Relaxed structures from a DFT study of Mg on Ta's site in LiTaO3 (R3c)

They can include metastable forms and reference structures, such as a clean host or a free molecule. Learned potentials proposed many of the starting structures, and made any amorphous part.

A periodic cell (Li16MgO48Ta15, charge +1), relaxed in HSE06:
80
Lattice="5.1374 -8.8982 0 -5.1374 -8.8982 0 -5.1374 -2.9661 -9.201" pbc="T T T"
Li -2.647 -16.34 -9.185
Li -5.156 -11.895 -9.147
Li -2.552 -7.411 -9.131
Ta -5.191 -6.11 -8.562
Ta -5.157 -14.832 -8.484
Ta -2.579 -10.403 -8.482
Ta -7.753 -10.338 -8.43
O -4.229 -19.243 -7.58
O -1.646 -11.752 -7.631
O -4.086 -16.065 -7.487
O -6.772 -15.085 -7.51
O -4.559 -13.277 -7.525
O -4.223 -10.595 -7.5
O -1.908 -8.889 -7.512
O -7.052 -8.788 -7.512
O -4.137 -7.293 -7.5
O -1.585 -14.964 -7.44
O -6.737 -11.644 -7.439
O -4.377 -4.494 -7.369
Li -2.64 -13.33 -7.043
Li -5.117 -17.635 -6.885
Li -7.57 -13.363 -6.889
Li -5.144 -8.916 -6.854
Mg -0.158 -11.406 -6.434
Ta -2.532 -16.296 -6.15
Ta -5.15 -11.846 -6.187
Ta -2.557 -7.483 -6.176
O 0.342 -13.303 -5.986
O -3.797 -3.553 -5.407
O -3.556 -17.559 -5.174
O -3.088 -14.698 -5.185
O -6.181 -13.151 -5.207
O -3.454 -12.117 -5.221
O -5.761 -10.34 -5.187
O -3.559 -8.775 -5.192
O -6.037 -7.636 -5.192
O -0.895 -7.613 -5.237
O -0.757 -10.253 -5.071
O -3.111 -6.011 -5.124
Li -0.017 -6.003 -4.638
Li -2.587 -10.423 -4.543
Li -5.007 -6.094 -4.493
Li -2.503 -19.097 -4.423
Ta -0.085 -8.967 -3.918
Ta -5.116 -8.914 -3.861
Ta -2.551 -4.544 -3.843
Ta -2.793 -13.325 -3.744
O -1.566 -14.568 -2.976
O 0.899 -13.57 -2.951
O -2.031 -2.904 -3.008
O -1.624 -18.026 -2.908
O -1.963 -11.816 -2.922
O -4.137 -10.218 -2.873
O 1.009 -10.191 -2.917
O -4.519 -7.366 -2.917
O 0.629 -7.291 -2.929
O -4.342 -13.46 -2.823
O -1.65 -9.056 -2.804
O -1.598 -5.777 -2.844
Li -2.552 -16.325 -2.317
Li -0.018 -11.859 -2.344
Li -0.124 -2.872 -2.273
Li -2.623 -7.411 -2.21
Ta -0.015 -14.818 -1.584
Ta 2.525 -10.371 -1.569
Ta 0.009 -6.09 -1.56
Ta -2.58 -10.337 -1.538
O -1.053 -16.127 -0.681
O -3.492 -6.137 -0.668
O -0.631 -13.305 -0.6
O 1.553 -11.697 -0.611
O -0.949 -10.597 -0.592
O 1.89 -8.846 -0.65
O -1.002 -7.296 -0.574
O 1.628 -6.103 -0.606
O -0.695 -4.461 -0.569
O -0.951 -1.743 -0.624
O -3.591 -11.649 -0.526
O -3.238 -8.855 -0.546
Li 5.053 -8.884 -0.055

A periodic cell (Li16MgO48Ta15, net moment 1 μB), relaxed in HSE06:
80
Lattice="5.1374 -8.8982 0 -5.1374 -8.8982 0 -5.1374 -2.9661 -9.201" pbc="T T T"
Li -5.136 -11.913 -9.18
Li -2.581 -7.424 -9.147
Ta -5.145 -14.855 -8.482
Ta -2.584 -10.409 -8.474
Ta -5.1 -5.895 -8.496
Ta -7.74 -10.372 -8.443
O -4.495 -4.379 -7.652
O -4.214 -19.322 -7.589
O -1.73 -11.78 -7.597
O -4.113 -16.09 -7.471
O -6.784 -15.053 -7.53
O -1.62 -15.029 -7.548
O -4.562 -13.291 -7.519
O -4.253 -10.595 -7.515
O -1.949 -8.874 -7.502
O -7.031 -8.829 -7.508
O -4.116 -7.228 -7.51
O -6.773 -11.696 -7.424
Li -7.764 -13.399 -7.041
Li -2.656 -13.389 -7.03
Li -5.11 -8.881 -6.902
Li -0.004 -8.864 -6.836
Mg -0.137 -11.618 -6.527
Ta -2.489 -16.307 -6.204
Ta -5.161 -11.857 -6.19
Ta -2.563 -7.428 -6.188
O -3.525 -17.524 -5.183
O -2.986 -14.664 -5.247
O -6.204 -13.132 -5.18
O -3.478 -12.105 -5.221
O -5.762 -10.333 -5.202
O -0.659 -10.186 -5.223
O -3.551 -8.732 -5.201
O -6.013 -7.626 -5.211
O -0.92 -7.552 -5.231
O -3.176 -5.894 -5.189
O -0.096 -13.01 -5.057
O 1.062 -12.38 -5.026
Li -2.51 -10.406 -4.641
Li 0.049 -6.016 -4.556
Li -2.5 -19.077 -4.43
Li -5.051 -6.06 -4.432
Ta -0.057 -8.95 -3.959
Ta -5.107 -8.92 -3.871
Ta -2.717 -13.335 -3.787
Ta -2.509 -4.585 -3.789
O -1.9 -11.812 -2.98
O 1.016 -10.205 -2.957
O 0.626 -7.296 -2.952
O -2.012 -2.918 -3.003
O -1.628 -18.013 -2.934
O -1.537 -14.586 -2.94
O -4.282 -13.518 -2.905
O -4.127 -10.226 -2.904
O -1.638 -9.087 -2.879
O -4.51 -7.382 -2.902
O 0.999 -13.61 -2.803
O -1.579 -5.848 -2.844
Li 0.019 -11.879 -2.317
Li 2.539 -7.422 -2.321
Li -2.589 -7.47 -2.198
Li -0.077 -2.954 -2.193
Ta -2.547 -10.375 -1.591
Ta 2.53 -10.37 -1.595
Ta 0.004 -14.854 -1.54
Ta 0.015 -6.041 -1.511
O -3.547 -11.713 -0.656
O 1.891 -8.847 -0.665
O -0.615 -4.439 -0.656
O -0.947 -1.739 -0.697
O -1.015 -16.169 -0.62
O -0.633 -13.332 -0.575
O 1.559 -11.688 -0.613
O -0.924 -10.619 -0.623
O -3.171 -8.864 -0.605
O -0.966 -7.305 -0.558
O -3.468 -6.155 -0.629
O 1.675 -6.128 -0.629
Li -2.504 -4.435 -0.013
Li -0.002 -0.061 -0.008

A periodic cell (Li16MgO48Ta15, charge -1), relaxed in HSE06:
80
Lattice="5.1374 -8.8982 0 -5.1374 -8.8982 0 -5.1374 -2.9661 -9.201" pbc="T T T"
Li -2.598 -7.432 -9.151
Li -5.157 -11.86 -9.149
Li -5.134 -3.029 -9.138
Ta -5.14 -14.848 -8.492
Ta -2.569 -10.428 -8.46
Ta -5.096 -5.893 -8.513
Ta -7.752 -10.384 -8.431
O -4.477 -4.395 -7.66
O -1.614 -15.052 -7.581
O -1.707 -11.778 -7.566
O -4.187 -19.397 -7.514
O -4.114 -16.095 -7.463
O -6.784 -15.045 -7.519
O -4.54 -13.314 -7.48
O -6.728 -11.698 -7.462
O -4.25 -10.6 -7.513
O -1.948 -8.882 -7.493
O -7.025 -8.838 -7.508
O -4.113 -7.239 -7.537
Li -7.756 -13.377 -7.045
Li -2.619 -13.395 -6.993
Li -5.111 -8.886 -6.879
Li 0.003 -8.92 -6.833
Mg -0.123 -11.73 -6.413
Ta -2.494 -16.309 -6.222
Ta -5.141 -11.861 -6.173
Ta -2.562 -7.426 -6.203
O -2.917 -14.65 -5.276
O -3.532 -17.515 -5.189
O -6.248 -13.107 -5.2
O -3.474 -12.089 -5.217
O -5.758 -10.338 -5.193
O -0.677 -10.164 -5.202
O -3.553 -8.723 -5.205
O -6.015 -7.651 -5.224
O -0.925 -7.518 -5.227
O -3.205 -5.911 -5.203
O -0.419 -13.15 -4.997
O 0.876 -12.407 -4.841
Li -2.528 -10.386 -4.635
Li -5.082 -6.055 -4.533
Li -0.015 -5.926 -4.499
Li -2.497 -19.058 -4.416
Ta -0.071 -8.908 -3.968
Ta -5.104 -8.911 -3.858
Ta -2.578 -13.325 -3.827
Ta -2.612 -4.542 -3.846
Li 0.085 -11.883 -3.085
O -1.876 -11.771 -2.96
O 0.624 -7.266 -2.967
O -2.079 -2.885 -3.04
O -1.63 -18.007 -2.929
O -1.566 -14.63 -2.855
O -4.179 -13.521 -2.949
O -4.114 -10.216 -2.903
O 1.006 -10.141 -2.946
O -1.64 -9.052 -2.864
O -4.517 -7.384 -2.885
O -1.582 -5.769 -2.897
O 0.997 -13.655 -2.723
Li 2.524 -7.42 -2.308
Li -2.578 -7.418 -2.191
Li -0.033 -2.965 -2.229
Ta -2.518 -10.368 -1.582
Ta 2.514 -10.382 -1.589
Ta -0.018 -14.846 -1.503
Ta 0.022 -6.002 -1.549
O -3.535 -11.707 -0.665
O 1.885 -8.851 -0.651
O -0.607 -4.4 -0.706
O -0.947 -1.729 -0.706
O -1.007 -16.203 -0.579
O 1.579 -11.684 -0.575
O -0.936 -10.576 -0.555
O -3.174 -8.857 -0.597
O -0.982 -7.256 -0.593
O -3.489 -6.165 -0.578
O 1.657 -6.142 -0.622
O -0.659 -13.366 -0.502
Li -2.494 -4.441 -0.026

A periodic cell (Li16MgO48Ta15, charge -2, net moment 1 μB), relaxed in HSE06:
80
Lattice="5.1374 -8.8982 0 -5.1374 -8.8982 0 -5.1374 -2.9661 -9.201" pbc="T T T"
Li -5.16 -11.844 -9.17
Li -2.616 -7.464 -9.174
Li -0.03 -11.863 -8.968
Ta -5.166 -14.834 -8.459
Ta -5.115 -5.897 -8.456
Ta -7.752 -10.374 -8.446
Ta -2.577 -10.402 -8.45
O -4.21 -19.406 -7.562
O -4.484 -4.421 -7.567
O -4.147 -16.112 -7.472
O -6.789 -15.02 -7.493
O -1.638 -15.019 -7.502
O -4.523 -13.29 -7.512
O -6.715 -11.671 -7.474
O -1.633 -11.693 -7.539
O -4.234 -10.583 -7.493
O -7.064 -8.823 -7.506
O -1.956 -8.834 -7.511
O -4.138 -7.248 -7.497
Li -2.57 -13.305 -6.936
Li -5.131 -8.893 -6.898
Li -0.055 -8.992 -6.813
Li -2.687 -4.361 -6.796
Mg 0.034 -11.798 -6.257
Ta -2.554 -16.311 -6.186
Ta -5.146 -11.876 -6.165
Ta -2.576 -7.409 -6.162
O -3.546 -17.57 -5.177
O -3.113 -14.721 -5.226
O -6.106 -13.181 -5.182
O -3.49 -12.072 -5.205
O -5.771 -10.338 -5.19
O -0.641 -10.227 -5.165
O -3.571 -8.727 -5.19
O -6.058 -7.629 -5.202
O -0.944 -7.582 -5.204
O -3.212 -5.905 -5.188
O -3.423 -3.206 -5.163
O -0.945 -13.261 -5.119
Li -2.516 -10.4 -4.66
Li 2.515 -10.405 -4.591
Li -5.096 -5.981 -4.565
Li -0.054 -5.955 -4.463
Ta -0.055 -8.963 -3.918
Ta -5.152 -8.909 -3.865
Ta -2.641 -4.363 -3.915
Ta -2.635 -13.347 -3.815
O -1.641 -17.991 -2.894
O 0.887 -13.553 -2.895
O -4.251 -13.517 -2.903
O -1.914 -11.817 -2.924
O -4.152 -10.209 -2.888
O 1 -10.192 -2.882
O -1.662 -9.086 -2.862
O -4.527 -7.365 -2.904
O 0.605 -7.319 -2.94
O -1.578 -5.738 -2.901
O -1.942 -2.902 -2.866
O -1.621 -14.644 -2.844
Li 0 -11.851 -2.261
Li -2.56 -7.365 -2.268
Li 2.474 -7.4 -2.236
Li -0.048 -2.993 -2.19
Ta -0.013 -14.837 -1.562
Ta -2.581 -10.357 -1.572
Ta 2.557 -10.373 -1.563
Ta -0.062 -5.971 -1.586
O -1.008 -16.129 -0.59
O -0.637 -13.3 -0.584
O -3.569 -11.705 -0.632
O 1.549 -11.678 -0.59
O -0.948 -10.595 -0.598
O -3.21 -8.861 -0.585
O 1.909 -8.84 -0.618
O -1.03 -7.265 -0.61
O 1.605 -6.152 -0.628
O -3.5 -6.126 -0.621
O -0.633 -4.401 -0.622
O -0.949 -1.687 -0.599
Li -2.527 -4.431 -0.009

A periodic cell (Li16MgO48Ta15, charge -3), relaxed in HSE06:
80
Lattice="5.1374 -8.8982 0 -5.1374 -8.8982 0 -5.1374 -2.9661 -9.201" pbc="T T T"
Li -5.147 -11.805 -9.185
Li -2.608 -7.452 -9.185
Li -7.649 -7.431 -9.184
Li 0.001 -11.859 -9.008
Ta -5.14 -14.83 -8.486
Ta -7.749 -10.381 -8.471
Ta -2.55 -10.414 -8.468
Ta -5.118 -5.892 -8.469
O -4.198 -19.436 -7.562
O -1.617 -11.709 -7.559
O -4.456 -4.44 -7.562
O -4.14 -16.13 -7.483
O -6.766 -15.037 -7.485
O -1.62 -15.037 -7.487
O -4.502 -13.306 -7.49
O -6.713 -11.675 -7.486
O -4.224 -10.594 -7.517
O -1.938 -8.865 -7.493
O -7.067 -8.832 -7.519
O -4.122 -7.255 -7.513
Li -5.137 -8.896 -6.924
Li -2.488 -13.307 -6.842
Li -0.018 -9.003 -6.817
Li -2.647 -4.384 -6.821
Mg 0 -11.863 -6.273
Ta -2.572 -16.311 -6.184
Ta -5.14 -11.868 -6.182
Ta -2.566 -7.414 -6.181
O -3.553 -17.613 -5.203
O -3.216 -14.792 -5.209
O -6.128 -13.18 -5.208
O -3.518 -12.061 -5.203
O -5.769 -10.334 -5.206
O -3.568 -8.724 -5.201
O -6.071 -7.621 -5.199
O -0.933 -7.612 -5.204
O -3.201 -5.905 -5.208
O -1.027 -13.184 -5.084
O -0.626 -10.31 -5.086
O -3.482 -3.193 -5.081
Li -2.536 -10.403 -4.641
Li 2.536 -10.396 -4.623
Li -5.13 -5.89 -4.647
Li 0.001 -5.927 -4.489
Ta -2.51 -13.352 -3.917
Ta -5.14 -8.896 -3.857
Ta -0.034 -8.944 -3.912
Ta -2.597 -4.392 -3.91
Li 0 -11.863 -3.622
O -1.628 -18.012 -2.896
O -4.218 -13.558 -2.923
O 0.918 -13.575 -2.909
O -1.947 -11.793 -2.914
O -4.135 -10.191 -2.891
O 1.029 -10.211 -2.909
O -4.513 -7.372 -2.899
O 0.641 -7.36 -2.921
O -1.56 -5.768 -2.921
O -1.905 -2.935 -2.852
O -1.595 -14.665 -2.844
O -1.632 -9.077 -2.845
Li -2.545 -7.371 -2.232
Li 2.523 -7.412 -2.231
Li 0.027 -3 -2.234
Ta -0.016 -14.796 -1.572
Ta -2.529 -10.387 -1.575
Ta 2.544 -10.413 -1.571
Ta 0 -5.928 -1.62
O -0.997 -16.135 -0.603
O -3.559 -11.703 -0.63
O -3.199 -8.858 -0.604
O 1.92 -8.856 -0.633
O -1.013 -7.23 -0.624
O 1.632 -6.156 -0.622
O -3.496 -6.123 -0.629
O -0.619 -4.402 -0.622
O -0.939 -1.691 -0.599
O -0.651 -13.332 -0.533
O 1.604 -11.691 -0.531
O -0.951 -10.558 -0.528

A periodic cell (Li16MgO48Ta15, charge -2, net moment 1 μB), relaxed in HSE06:
80
Lattice="5.1374 -8.8982 0 -5.1374 -8.8982 0 -5.1374 -2.9661 -9.201" pbc="T T T"
Li -5.136 -11.843 -9.163
Li -2.611 -7.463 -9.174
Li -7.655 -7.415 -9.195
Li -0.017 -11.87 -9.031
Ta -5.157 -14.84 -8.495
Ta -7.757 -10.387 -8.461
Ta -2.551 -10.414 -8.465
Ta -5.099 -5.887 -8.474
O -4.213 -19.406 -7.571
O -1.623 -11.717 -7.551
O -4.45 -4.424 -7.575
O -4.128 -16.106 -7.473
O -6.771 -15.034 -7.488
O -1.609 -15.016 -7.496
O -4.527 -13.292 -7.508
O -6.73 -11.672 -7.463
O -4.224 -10.595 -7.508
O -1.936 -8.862 -7.5
O -7.064 -8.828 -7.523
O -4.117 -7.254 -7.516
Li -2.598 -13.322 -7.021
Li -5.126 -8.898 -6.911
Li -0.019 -8.962 -6.832
Li -2.649 -4.4 -6.82
Mg 0.03 -11.816 -6.309
Ta -2.54 -16.314 -6.202
Ta -5.136 -11.87 -6.183
Ta -2.574 -7.419 -6.185
O -3.545 -17.576 -5.198
O -3.117 -14.73 -5.225
O -6.123 -13.177 -5.192
O -3.489 -12.081 -5.214
O -5.766 -10.342 -5.201
O -3.56 -8.731 -5.201
O -6.052 -7.639 -5.212
O -0.926 -7.611 -5.218
O -3.188 -5.909 -5.202
O -0.925 -13.271 -5.116
O -0.605 -10.314 -5.074
O -3.509 -3.196 -5.069
Li -2.518 -10.414 -4.655
Li 2.53 -10.391 -4.615
Li -5.072 -6.003 -4.576
Li -0.036 -5.956 -4.506
Ta -5.141 -8.915 -3.86
Ta -0.036 -8.924 -3.923
Ta -2.601 -4.395 -3.91
Ta -2.642 -13.357 -3.828
Li 0.075 -11.772 -3.463
O -1.902 -11.808 -2.968
O -1.621 -18.014 -2.894
O 0.889 -13.571 -2.923
O -4.25 -13.511 -2.903
O -4.123 -10.205 -2.898
O 1.038 -10.171 -2.9
O -1.631 -9.074 -2.851
O -4.53 -7.364 -2.914
O 0.634 -7.314 -2.94
O -1.571 -5.765 -2.9
O -1.923 -2.935 -2.85
O -1.624 -14.64 -2.841
Li -2.576 -7.378 -2.259
Li 2.514 -7.416 -2.23
Li -0.023 -2.965 -2.19
Ta -0.013 -14.802 -1.571
Ta -2.529 -10.375 -1.583
Ta 2.545 -10.406 -1.565
Ta -0.044 -5.972 -1.575
O -3.552 -11.712 -0.651
O -1.006 -16.134 -0.61
O -3.193 -8.867 -0.603
O 1.923 -8.852 -0.625
O -1.011 -7.266 -0.603
O 1.618 -6.155 -0.622
O -3.494 -6.133 -0.637
O -0.624 -4.413 -0.616
O -0.927 -1.696 -0.611
O -0.65 -13.338 -0.53
O 1.601 -11.682 -0.529
O -0.951 -10.568 -0.547

A periodic cell (Li16MgO48Ta15, charge +3), relaxed in HSE06:
80
Lattice="5.1374 -8.8982 0 -5.1374 -8.8982 0 -5.1374 -2.9661 -9.201" pbc="T T T"
Li -7.653 -16.287 -9.15
Li -2.766 -16.395 -9.139
Ta -7.476 -10.358 -8.749
Ta -5.306 -6.27 -8.744
Ta -5.125 -14.858 -8.51
Ta -2.568 -10.389 -8.504
O -1.591 -11.777 -7.726
O -6.768 -15.139 -7.575
O -4.131 -16.156 -7.521
O -1.629 -15.093 -7.521
O -4.559 -13.312 -7.513
O -6.709 -11.702 -7.455
O -4.229 -10.606 -7.538
O -7.17 -8.953 -7.498
O -1.966 -8.875 -7.484
O -4.183 -7.199 -7.513
O -4.101 -19.895 -7.17
Li -2.582 -13.453 -7.163
Li -7.222 -13.536 -6.83
Li -5.166 -8.899 -6.828
Li -0.106 -8.729 -6.664
O -3.444 -3.019 -6.522
Ta -2.608 -16.337 -6.164
Ta -5.036 -11.826 -6.159
Ta -2.589 -7.414 -6.202
Mg -0.823 -11.693 -6.024
O -3.174 -5.736 -5.339
O -3.566 -2.909 -5.263
O -3.644 -17.625 -5.214
O -3.233 -14.805 -5.211
O -6.149 -13.119 -5.208
O -3.409 -12.03 -5.216
O -5.736 -10.352 -5.18
O -3.609 -8.671 -5.206
O -6.105 -7.667 -5.212
O -0.986 -7.538 -5.185
O -0.989 -13.315 -5.125
O -0.874 -10.108 -5.118
Li -5.099 -14.838 -4.778
Li -5.083 -5.944 -4.756
Li -2.489 -19.029 -4.424
Li -2.67 -10.271 -4.425
Ta -2.438 -13.388 -3.951
Ta -0.095 -8.981 -3.876
Ta -5.13 -8.857 -3.879
Ta -2.504 -4.586 -3.815
O -4.257 -13.528 -2.952
O -1.974 -2.939 -2.987
O -1.623 -18.053 -2.91
O 0.957 -13.568 -2.938
O -4.111 -10.161 -2.9
O 0.993 -10.235 -2.923
O 0.689 -7.37 -2.937
O -4.492 -7.345 -2.93
O -1.588 -5.866 -2.889
O -1.6 -14.706 -2.85
O -2.002 -11.852 -2.843
Li -5.14 -11.8 -2.841
O -1.652 -9.082 -2.763
Li -2.618 -7.463 -2.463
Li -0.021 -11.886 -2.287
Li 2.623 -7.518 -2.306
Ta 0.211 -5.966 -1.791
Ta -0.046 -14.837 -1.617
Ta 2.547 -10.416 -1.596
Ta -2.587 -10.418 -1.533
O -0.6 -13.301 -0.65
O 1.946 -8.853 -0.686
O -1.001 -16.134 -0.618
O 1.563 -11.716 -0.612
O -0.947 -10.614 -0.587
O -0.882 -7.33 -0.634
O -3.517 -6.234 -0.577
O 1.669 -6.104 -0.625
O -0.805 -4.619 -0.626
O -0.961 -1.771 -0.574
O -3.637 -11.667 -0.493
O -3.257 -8.907 -0.475
Li -0.135 -17.831 -0.223
Li 0.125 -9.02 -0.041

A periodic cell (Li16MgO48Ta15, charge +3, net moment 2 μB), relaxed in DD-RSH-CAM:
80
Lattice="5.1374 -8.8982 0 -5.1374 -8.8982 0 -5.1374 -2.9661 -9.201" pbc="T T T"
Li -5.113 -11.904 -9.166
Li -7.551 -16.414 -9.134
Ta -5.024 -6.18 -8.901
Ta -5.115 -14.795 -8.483
Ta -2.563 -10.402 -8.435
Ta -7.733 -10.331 -8.43
O -4.214 -19.286 -7.598
O -3.997 -15.994 -7.454
O -6.711 -15.079 -7.503
O -4.587 -13.225 -7.533
O -1.577 -11.666 -7.52
O -4.208 -10.586 -7.463
O -1.963 -8.817 -7.521
O -7.074 -8.739 -7.508
O -4.137 -7.164 -7.534
O -6.772 -11.63 -7.385
O -1.368 -14.732 -7.258
O -4.758 -4.61 -7.173
Li -5.176 -17.648 -7.043
Li -2.78 -13.12 -6.943
Li -5.13 -8.836 -6.884
Li -7.434 -13.457 -6.754
O -0.555 -14.001 -6.47
Mg -0.006 -11.413 -6.319
Ta -5.172 -11.804 -6.181
Ta -2.562 -7.425 -6.175
Ta -2.607 -16.397 -6.061
O -3.051 -14.735 -5.17
O -6.186 -13.117 -5.187
O -3.486 -12.161 -5.218
O -3.582 -8.68 -5.199
O -6.064 -7.638 -5.181
O -0.931 -7.626 -5.203
O -3.148 -5.837 -5.245
O -3.571 -17.634 -5.132
O -5.735 -10.332 -5.142
O -3.572 -3.082 -5.12
O -0.75 -10.28 -5.021
Li -0.07 -5.985 -4.652
Li -2.618 -10.447 -4.649
Li 2.612 -10.385 -4.46
Li -4.967 -6.13 -4.418
Ta -0.083 -8.997 -3.905
Ta -5.125 -8.897 -3.856
Ta -2.535 -4.5 -3.815
Ta -2.786 -13.344 -3.731
O 0.91 -13.555 -2.973
O -1.591 -18.044 -2.861
O -1.555 -14.557 -2.936
O -1.974 -11.816 -2.947
O -4.098 -10.178 -2.888
O -4.526 -7.34 -2.923
O 0.649 -7.34 -2.925
O -1.576 -5.787 -2.872
O -1.97 -2.932 -2.888
O -4.33 -13.5 -2.818
O 1.022 -10.177 -2.849
O -1.641 -9.022 -2.775
Li -5.222 -11.747 -2.648
Li -0.033 -11.884 -2.322
Li 2.61 -7.446 -2.267
Li -2.646 -7.346 -2.246
Ta -0.018 -14.82 -1.585
Ta 2.55 -10.375 -1.558
Ta -2.512 -10.282 -1.601
Ta 0.022 -6.162 -1.599
O -3.486 -6.197 -0.685
O -1.062 -16.075 -0.646
O -0.536 -13.299 -0.575
O -3.491 -11.769 -0.64
O 1.614 -11.674 -0.551
O -0.923 -10.625 -0.617
O 1.968 -8.851 -0.588
O -1.004 -7.313 -0.568
O 1.592 -6.129 -0.587
O -0.757 -4.521 -0.598
O -0.886 -1.752 -0.56
O -3.214 -8.935 -0.482
Li -0.07 -17.685 -0.085
Li 2.413 -13.443 -0.118

A periodic cell (Li16MgO48Ta15, charge +2, net moment 1 μB), relaxed in DD-RSH-CAM:
80
Lattice="5.1374 -8.8982 0 -5.1374 -8.8982 0 -5.1374 -2.9661 -9.201" pbc="T T T"
Li -2.708 -16.365 -9.19
Li -5.165 -11.904 -9.14
Li -2.538 -7.401 -9.133
Ta -5.239 -6.194 -8.659
Ta -5.141 -14.82 -8.489
Ta -2.576 -10.409 -8.479
Ta -7.744 -10.336 -8.416
O -4.215 -19.248 -7.565
O -1.61 -11.755 -7.637
O -4.053 -16.032 -7.493
O -6.745 -15.111 -7.507
O -4.581 -13.274 -7.509
O -4.202 -10.612 -7.479
O -1.916 -8.909 -7.482
O -7.062 -8.79 -7.497
O -4.125 -7.248 -7.518
O -1.539 -14.964 -7.436
O -6.722 -11.626 -7.429
O -4.274 -4.535 -7.352
Li -2.642 -13.347 -7.089
Li -5.078 -17.562 -6.932
Li -7.374 -13.381 -6.902
Li -5.14 -8.907 -6.847
Mg -0.252 -11.233 -6.426
Ta -5.134 -11.826 -6.17
Ta -2.563 -7.48 -6.181
Ta -2.52 -16.285 -6.146
O -4.691 -4.42 -6.149
O -3.934 -3.526 -5.486
O -3.582 -17.521 -5.182
O -3.062 -14.688 -5.18
O -6.216 -13.133 -5.216
O -3.482 -12.127 -5.182
O -5.744 -10.334 -5.175
O -3.578 -8.739 -5.188
O -6.047 -7.646 -5.172
O -0.926 -7.605 -5.211
O -3.137 -5.966 -5.158
O -0.804 -10.233 -5.003
Li -5.134 -14.905 -4.729
Li -2.619 -10.421 -4.503
Li -2.484 -19.034 -4.418
Li -5.013 -6.159 -4.392
Ta -0.098 -8.951 -3.897
Ta -5.107 -8.917 -3.856
Ta -2.529 -4.579 -3.819
Ta -2.805 -13.331 -3.716
O -1.566 -14.56 -2.956
O 0.906 -13.594 -2.969
O -2.052 -2.928 -3.005
O -1.611 -18.055 -2.902
O -1.994 -11.825 -2.895
O -4.119 -10.198 -2.871
O 1.022 -10.172 -2.923
O -4.542 -7.369 -2.903
O 0.635 -7.305 -2.916
O -4.348 -13.488 -2.797
O -1.636 -9.058 -2.76
O -1.596 -5.794 -2.838
Li -0.031 -11.867 -2.361
Li -0.121 -2.85 -2.367
Li -2.518 -16.344 -2.34
Li -2.644 -7.43 -2.186
Ta -0.015 -14.808 -1.571
Ta 2.516 -10.382 -1.581
Ta 0.022 -6.135 -1.562
Ta -2.586 -10.341 -1.519
O -1.072 -16.102 -0.678
O -3.504 -6.158 -0.659
O -0.607 -13.302 -0.591
O 1.543 -11.682 -0.611
O -0.965 -10.609 -0.572
O 1.917 -8.857 -0.638
O -1.012 -7.298 -0.567
O 1.605 -6.122 -0.568
O -0.749 -4.524 -0.583
O -0.956 -1.779 -0.628
O -3.62 -11.652 -0.526
O -3.236 -8.87 -0.52
Li -0.104 -17.751 -0.16

A periodic cell (Li16MgO48Ta15, charge +1), relaxed in DD-RSH-CAM:
80
Lattice="5.1374 -8.8982 0 -5.1374 -8.8982 0 -5.1374 -2.9661 -9.201" pbc="T T T"
Li -2.649 -16.342 -9.196
Li -5.159 -11.894 -9.156
Li -2.551 -7.417 -9.135
Ta -5.191 -6.115 -8.562
Ta -5.156 -14.833 -8.478
Ta -2.578 -10.402 -8.473
Ta -7.756 -10.334 -8.429
O -4.225 -19.255 -7.579
O -1.626 -11.734 -7.625
O -4.079 -16.053 -7.482
O -6.767 -15.097 -7.506
O -4.574 -13.275 -7.522
O -4.215 -10.609 -7.496
O -1.926 -8.888 -7.508
O -7.07 -8.789 -7.509
O -4.13 -7.28 -7.498
O -1.577 -14.973 -7.437
O -6.732 -11.63 -7.437
O -4.378 -4.504 -7.359
Li -2.636 -13.323 -7.068
Li -5.114 -17.635 -6.902
Li -7.572 -13.36 -6.903
Li -5.144 -8.917 -6.865
Mg -0.141 -11.407 -6.429
Ta -2.53 -16.295 -6.151
Ta -5.15 -11.843 -6.185
Ta -2.558 -7.484 -6.175
O -4.774 -4.405 -6.006
O -3.798 -3.573 -5.423
O -3.566 -17.537 -5.17
O -3.07 -14.697 -5.182
O -6.195 -13.139 -5.213
O -3.471 -12.129 -5.212
O -5.742 -10.337 -5.183
O -3.566 -8.759 -5.187
O -6.046 -7.652 -5.189
O -0.905 -7.628 -5.233
O -0.734 -10.257 -5.066
O -3.099 -6.012 -5.123
Li -0.027 -6.017 -4.653
Li -2.576 -10.427 -4.558
Li -4.999 -6.108 -4.502
Li -2.493 -19.073 -4.418
Ta -0.087 -8.97 -3.917
Ta -5.113 -8.914 -3.86
Ta -2.56 -4.538 -3.846
Ta -2.791 -13.323 -3.744
O -1.567 -14.555 -2.957
O 0.898 -13.584 -2.956
O -2.048 -2.902 -3.004
O -1.616 -18.045 -2.906
O -1.983 -11.813 -2.917
O -4.127 -10.2 -2.867
O 1.019 -10.169 -2.909
O -4.538 -7.363 -2.918
O 0.607 -7.29 -2.924
O -4.337 -13.473 -2.819
O -1.642 -9.071 -2.8
O -1.599 -5.761 -2.847
Li -0.021 -11.857 -2.355
Li -2.557 -16.335 -2.321
Li -0.122 -2.87 -2.285
Li -2.626 -7.412 -2.22
Ta -0.014 -14.814 -1.581
Ta 2.526 -10.378 -1.565
Ta -0.001 -6.089 -1.561
Ta -2.58 -10.337 -1.534
O -1.064 -16.11 -0.676
O -3.498 -6.149 -0.665
O -0.612 -13.303 -0.594
O 1.543 -11.683 -0.604
O -0.96 -10.612 -0.582
O 1.909 -8.845 -0.645
O -1.015 -7.281 -0.572
O 1.612 -6.124 -0.602
O -0.679 -4.462 -0.561
O -0.955 -1.76 -0.624
O -3.601 -11.637 -0.527
O -3.222 -8.853 -0.544
Li 5.05 -8.88 -0.066
